Computed properties of GdRu2Pb2 (I4/mmm)

GdRu2Pb2 was modelled from GdRu2Si2 (I4/mmm) by replacing Si by Pb.

Method
VASP relaxed the cell in PBEsol, with PBE PAW potentials (Ru_pv, Gd, Pb_d), a 500 eV cutoff, Gaussian smearing of 0.1 eV. That geometry also served for all-electron LDA (FLEUR). A copy was also relaxed with the machine-learned potential PET-OMat-S and r2SCAN (VASP).

Computing times, on virtual CPUs of a shared Intel Xeon server
Method | k-points | One run
PBEsol (VASP) | 10×10×10 | not given
LDA (FLEUR) | 10×10×10 | 51 min on 8 CPUs
r2SCAN (VASP) | 10×10×10 | not given
PET-OMat-S | n/a | under 1 s on 1 CPU
One run is the wall time to compute the 5-atom cell from scratch, at fixed geometry with those k-points, plus any analysis of its bands, orbitals and charges, which differs between methods.

A machine-learned potential finds that this structure, once disturbed, distorts and gains at least 141 meV per atom. PBEsol: Without U the 4f levels lie too near the Fermi level. r2SCAN: Without U the 4f levels lie too near the Fermi level. LDA: The open 4f shell is treated as ordinary bands, which puts it at or too near the Fermi level, so gaps aren't realistic. The density of states is a broadened average over interpolated bands, and can be 20% or more from the value at the Fermi level itself. The spins were started parallel, and another order may lie lower.

Structure
The crystal is tetragonal (I4/mmm). Its primitive cell in fractional coordinates:
a, b, c = 4.516, 4.516, 6.35 Å; α, β, γ = 110.83°, 69.17°, 90°
Pb 0.37 0.63 0.2601
Pb 0.63 0.37 0.7399
Ru 0.25 0.25 0.5
Ru 0.75 0.75 0.5
Gd 0 0 0

Stability
At 0 K, PET-OMat-S finds it unstable, with imaginary vibration in a supercell of 40 atoms (down to 37i cm⁻¹). In PBEsol it is unstable against its elements.

Properties
Property | PBEsol | PET-OMat-S | r2SCAN | LDA
Formation energy (eV/atom) | 0.191 | 0.209 | 0.086 | n/a
Spin moment per atom (μB) | 1.40 | n/a | 1.43 | 1.39
Volume per atom (Å³) | 22.38 | 23.26 | 22.72 | n/a
Density of states at E_F (states/eV per atom) | 0.92 | n/a | 0.52 | 1.03

It has no band gap in PBEsol, and the states at the Fermi level are mainly Gd f and Ru d.